Relaxed structures: Sc4SnC2Se

In Sc4SnC2Se, every C atom was replaced by B, N or O. Each began in the structure of Sc4SnC2Se, and the atoms and the lattice relaxed within its symmetry.

Sc4SnC2Se (P-6m2), relaxed in optPBE-vdW (VASP):
{"group": "P-6m2", "cell": {"a": 3.458, "c": 13.618}, "sites": [["C", "2h", "1/3", "2/3", 0.2701], ["Sc", "2g", 0, 0, 0.1831], ["Sc", "2i", "2/3", "1/3", 0.3611], ["Se", "1b", 0, 0, 0.5], ["Sn", "1e", "2/3", "1/3", 0]]}

Sc4SnC2Se (P-6m2), relaxed in LDA (VASP):
{"group": "P-6m2", "cell": {"a": 3.378, "c": 13.347}, "sites": [["C", "2h", "1/3", "2/3", 0.2701], ["Sc", "2g", 0, 0, 0.1827], ["Sc", "2i", "2/3", "1/3", 0.3617], ["Se", "1b", 0, 0, 0.5], ["Sn", "1e", "2/3", "1/3", 0]]}

Sc4SnC2Se (P-6m2), relaxed in r2SCAN+SOC (our DFT code):
{"group": "P-6m2", "cell": {"a": 3.444, "c": 13.537}, "sites": [["C", "2h", "1/3", "2/3", 0.2704], ["Sc", "2g", 0, 0, 0.183], ["Sc", "2i", "2/3", "1/3", 0.3614], ["Se", "1b", 0, 0, 0.5], ["Sn", "1e", "2/3", "1/3", 0]]}

Sc4SnC2Se (P-6m2), relaxed in HSE06 (our DFT code):
{"group": "P-6m2", "cell": {"a": 3.435, "c": 13.531}, "sites": [["C", "2h", "1/3", "2/3", 0.2707], ["Sc", "2g", 0, 0, 0.1835], ["Sc", "2i", "2/3", "1/3", 0.3612], ["Se", "1b", 0, 0, 0.5], ["Sn", "1e", "2/3", "1/3", 0]]}

Sc4SnB2Se (P-6m2), relaxed in PBEsol (our DFT code):
{"group": "P-6m2", "cell": {"a": 3.438, "c": 14.116}, "sites": [["B", "2h", "1/3", "2/3", 0.2706], ["Sc", "2g", 0, 0, 0.1737], ["Sc", "2i", "2/3", "1/3", 0.3699], ["Se", "1b", 0, 0, 0.5], ["Sn", "1e", "2/3", "1/3", 0]]}

Sc4SnB2Se (P-6m2), relaxed in LDA (VASP):
{"group": "P-6m2", "cell": {"a": 3.406, "c": 13.993}, "sites": [["B", "2h", "1/3", "2/3", 0.2702], ["Sc", "2g", 0, 0, 0.1728], ["Sc", "2i", "2/3", "1/3", 0.3698], ["Se", "1b", 0, 0, 0.5], ["Sn", "1e", "2/3", "1/3", 0]]}

Sc4SnB2Se (P-6m2), relaxed in r2SCAN+SOC (our DFT code):
{"group": "P-6m2", "cell": {"a": 3.49, "c": 14.2}, "sites": [["B", "2h", "1/3", "2/3", 0.2704], ["Sc", "2g", 0, 0, 0.1742], ["Sc", "2i", "2/3", "1/3", 0.3694], ["Se", "1b", 0, 0, 0.5], ["Sn", "1e", "2/3", "1/3", 0]]}

Sc4SnN2Se (P-6m2), relaxed in PBEsol (our DFT code):
{"group": "P-6m2", "cell": {"a": 3.321, "c": 13.2}, "sites": [["N", "2h", "1/3", "2/3", 0.2689], ["Sc", "2g", 0, 0, 0.1814], ["Sc", "2i", "2/3", "1/3", 0.3585], ["Se", "1b", 0, 0, 0.5], ["Sn", "1e", "2/3", "1/3", 0]]}

Sc4SnN2Se (P-6m2), relaxed in LDA (VASP):
{"group": "P-6m2", "cell": {"a": 3.294, "c": 13.092}, "sites": [["N", "2h", "1/3", "2/3", 0.2684], ["Sc", "2g", 0, 0, 0.181], ["Sc", "2i", "2/3", "1/3", 0.3583], ["Se", "1b", 0, 0, 0.5], ["Sn", "1e", "2/3", "1/3", 0]]}

Sc4SnN2Se (P-6m2), relaxed in r2SCAN+SOC (our DFT code):
{"group": "P-6m2", "cell": {"a": 3.359, "c": 13.248}, "sites": [["N", "2h", "1/3", "2/3", 0.2693], ["Sc", "2g", 0, 0, 0.1806], ["Sc", "2i", "2/3", "1/3", 0.3582], ["Se", "1b", 0, 0, 0.5], ["Sn", "1e", "2/3", "1/3", 0]]}

Sc4SnO2Se (P-6m2), relaxed in PBEsol (our DFT code):
{"group": "P-6m2", "cell": {"a": 3.327, "c": 12.974}, "sites": [["O", "2h", "1/3", "2/3", 0.2674], ["Sc", "2g", 0, 0, 0.1794], ["Sc", "2i", "2/3", "1/3", 0.3575], ["Se", "1b", 0, 0, 0.5], ["Sn", "1e", "2/3", "1/3", 0]]}

Sc4SnO2Se (P-6m2), relaxed in optPBE-vdW (VASP):
{"group": "P-6m2", "cell": {"a": 3.396, "c": 13.112}, "sites": [["O", "2h", "1/3", "2/3", 0.2675], ["Sc", "2g", 0, 0, 0.1785], ["Sc", "2i", "2/3", "1/3", 0.357], ["Se", "1b", 0, 0, 0.5], ["Sn", "1e", "2/3", "1/3", 0]]}

Sc4SnO2Se (P-6m2), relaxed in LDA (VASP):
{"group": "P-6m2", "cell": {"a": 3.3, "c": 12.837}, "sites": [["O", "2h", "1/3", "2/3", 0.2669], ["Sc", "2g", 0, 0, 0.1794], ["Sc", "2i", "2/3", "1/3", 0.3568], ["Se", "1b", 0, 0, 0.5], ["Sn", "1e", "2/3", "1/3", 0]]}

Sc4SnO2Se (P-6m2), relaxed in r2SCAN+SOC (our DFT code):
{"group": "P-6m2", "cell": {"a": 3.373, "c": 13.002}, "sites": [["O", "2h", "1/3", "2/3", 0.2684], ["Sc", "2g", 0, 0, 0.179], ["Sc", "2i", "2/3", "1/3", 0.3571], ["Se", "1b", 0, 0, 0.5], ["Sn", "1e", "2/3", "1/3", 0]]}

Sc4SnO2Se (P-6m2), relaxed in HSE06 (our DFT code):
{"group": "P-6m2", "cell": {"a": 3.358, "c": 13.018}, "sites": [["O", "2h", "1/3", "2/3", 0.2682], ["Sc", "2g", 0, 0, 0.179], ["Sc", "2i", "2/3", "1/3", 0.3571], ["Se", "1b", 0, 0, 0.5], ["Sn", "1e", "2/3", "1/3", 0]]}

Sc4SnN2Se (P-6m2), held on the lattice of Sc4SnC2Se, relaxed in r2SCAN (our DFT code):
{"group": "P-6m2", "cell": {"a": 3.444, "c": 13.542}, "sites": [["N", "2h", "1/3", "2/3", 0.2709], ["Sc", "2g", 0, 0, 0.1836], ["Sc", "2i", "2/3", "1/3", 0.3587], ["Se", "1b", 0, 0, 0.5], ["Sn", "1e", "2/3", "1/3", 0]]}

Sc4SnN2Se (P-6m2), held on the lattice of Sc4SnC2Se, relaxed in PBEsol (our DFT code):
{"group": "P-6m2", "cell": {"a": 3.404, "c": 13.471}, "sites": [["N", "2h", "1/3", "2/3", 0.2704], ["Sc", "2g", 0, 0, 0.1845], ["Sc", "2i", "2/3", "1/3", 0.359], ["Se", "1b", 0, 0, 0.5], ["Sn", "1e", "2/3", "1/3", 0]]}

Sc4SnN2Se (P-6m2), held on the lattice of Sc4SnC2Se, relaxed in LDA (VASP):
{"group": "P-6m2", "cell": {"a": 3.378, "c": 13.347}, "sites": [["N", "2h", "1/3", "2/3", 0.2699], ["Sc", "2g", 0, 0, 0.1841], ["Sc", "2i", "2/3", "1/3", 0.3589], ["Se", "1b", 0, 0, 0.5], ["Sn", "1e", "2/3", "1/3", 0]]}

Sc4SnN2Se (P-6m2), held on the lattice of Sc4SnC2Se, relaxed in r2SCAN+SOC (our DFT code):
{"group": "P-6m2", "cell": {"a": 3.444, "c": 13.537}, "sites": [["N", "2h", "1/3", "2/3", 0.2708], ["Sc", "2g", 0, 0, 0.1835], ["Sc", "2i", "2/3", "1/3", 0.3587], ["Se", "1b", 0, 0, 0.5], ["Sn", "1e", "2/3", "1/3", 0]]}
